Cu2CdSiO4 (Pmn21)

Cu2CdSiO4 was derived from Cu2HgSiS4 (Pmn21) by replacing S by O, then replacing Hg by Cd.

How was it computed?
VASP relaxed the cell in r2SCAN, with PBE PAW potentials (O, Si, Cu, Cd), a 520 eV cutoff, Gaussian smearing of 0.02 eV. That geometry also served for the hybrid HSE06 (VASP). A copy was also relaxed with PBEsol (GPAW).

Computing times, on virtual CPUs of a shared Intel Xeon server
Method | k-points | One run
r2SCAN (VASP) | 4×5×5 | not given
r2SCAN (GPAW) | 4×5×5 | 19 min on 8 CPUs
PBEsol (GPAW) | 4×5×5 | 3.2 min on 6 CPUs
r2SCAN50 (VASP) | 2×3×3 | not given
HSE06 (VASP) | 2×3×3 | not given
One run is the wall time to compute the 16-atom cell from scratch, at fixed geometry with those k-points, plus any analysis of its bands, orbitals and charges, which differs between methods.

Where are the atoms?
The crystal is orthorhombic (Pmn21). Its primitive cell in POSCAR format:
Cu2CdSiO4
1.0
0 6.457 0
5.2222 0 0
0 0 -5.6411
Si O Cu Cd
2 8 4 2
Direct
0 0.3198 0.982
0.5 0.6802 0.482
0 0.6263 0.9176
0.5 0.3737 0.4176
0 0.2896 0.2687
0.5 0.7104 0.7687
0.2081 0.179 0.8724
0.2919 0.821 0.3724
0.7919 0.179 0.8724
0.7081 0.821 0.3724
0.3009 0.8087 0.023
0.1991 0.1913 0.523
0.6991 0.8087 0.023
0.8009 0.1913 0.523
0 0.6716 0.5245
0.5 0.3284 0.0245

Cd has 4 O at 2.21 to 2.46 Å; Cu has 4 O at 1.97 to 2.24 Å; Si has 4 O at 1.63 to 1.65 Å.

What does the calculation predict?
Property | Method and value
Band gap (eV) | r2SCAN gives 0.00, HSE06 gives 0.99, PBEsol gives 0.00
Formation energy (eV/atom) | r2SCAN gives −1.546, PBEsol gives −1.347
Volume per atom (Å³) | r2SCAN gives 11.89, PBEsol gives 11.76

It has no band gap in r2SCAN.

What is known of its stability?
At 0 K, the machine-learned potential SevenNet-0 finds no imaginary vibration in a supercell of 32 atoms.